Crystal record: Dy2MnNi2Si5 (Ibam)

The starting structure is that of Pr2Ni3Ge5 (Ibam), with Pr replaced by Dy, the Ni on one of its sites replaced by Mn, and Ge replaced by Si.

Method
VASP relaxed the atoms and the lattice in PBE, with PBE PAW potentials (Si, Mn_pv, Ni_pv, Dy_3), a 520 eV cutoff, Gaussian smearing of 0.1 eV and 5×5×5 k-points along the computed cell's own vectors. The spins are collinear and spin–orbit coupling is left out, so no moment has an orbital part. An atom's moment is the part within a sphere round it, so the atoms' moments needn't add up to the cell's. In a test, such moments on V to Ni lay typically 0.2 to 0.4 μB from measured ordered moments. In a test, a search of spin orders like the one below ended with antiparallel spins for three in four known antiferromagnets, and with parallel ones for seven in eight ferromagnets.

Computing times, on virtual CPUs of a shared Intel Xeon server
Method | k-points | Work | Runs | Total CPU time
PBE (VASP) | 5×5×5 | 1 cell of 20 atoms, relaxed | 3 | 2.6 h
A total includes any relaxation, mostly from another method's geometry, and further runs for band edges, spin states, other properties or references, whose cells and meshes can differ.

The 4f electrons of Dy are frozen in the core, as in Dy³⁺, so no computed moment includes theirs. By Hund's rules the free ion has 10 μB, from spin and orbit together, and a crystal's field can lower that. The PBE formation energy is against the pure elements, each relaxed by the same method, and has no fitted corrections. In a test on known compounds, such values lay typically 0.05 eV per atom from measured enthalpies, and over 0.18 in one case of ten. It doesn't show whether the crystal is stable against other compounds.

Structure
The crystal is orthorhombic, Ibam (No. 72), with a = 9.649 Å, b = 11.254 Å, c = 5.555 Å. These and the sites are of the conventional cell, and the computed one has 20 atoms.

Element | Site | Position | Spin moment in PBE, without the 4f electrons of Dy (μB)
Si | 4b | 0, 1/2, 1/4 | 0.00
Si | 8g | 0, 0.2276, 1/4 | 0.00
Si | 8j | 0.1571, 0.1038, 0 | −0.02
Mn | 4a | 0, 0, 1/4 | 1.27
Ni | 8j | 0.3899, 0.1375, 0 | 0.00
Dy | 8j | 0.2354, 0.3687, 0 | −0.01

Results
Net spin moment of the 20-atom cell, without the 4f electrons of Dy: PBE gives 2.42 μB
Formation energy: PBE gives −0.746 eV/atom
Volume: PBE gives 15.08 Å³ per atom

In PBE the state given has parallel spins, and no gap or one of under 0.1 eV. Its spins started with sizes of 4 μB on Mn and 1.5 μB on Ni. The crystal was first relaxed from a start with parallel spins, and one other pattern of signs was then tried at that geometry. The first state is the one given. The other had no atom with a moment of 0.1 μB or more, with a net moment of 0.00 μB for this cell, and lay 130 meV per atom of Mn above it. An order that wasn't tried may lie lower. The relaxation kept the symmetry of the atoms and their starting spins. Any distortions of under 0.02 Å were then averaged out.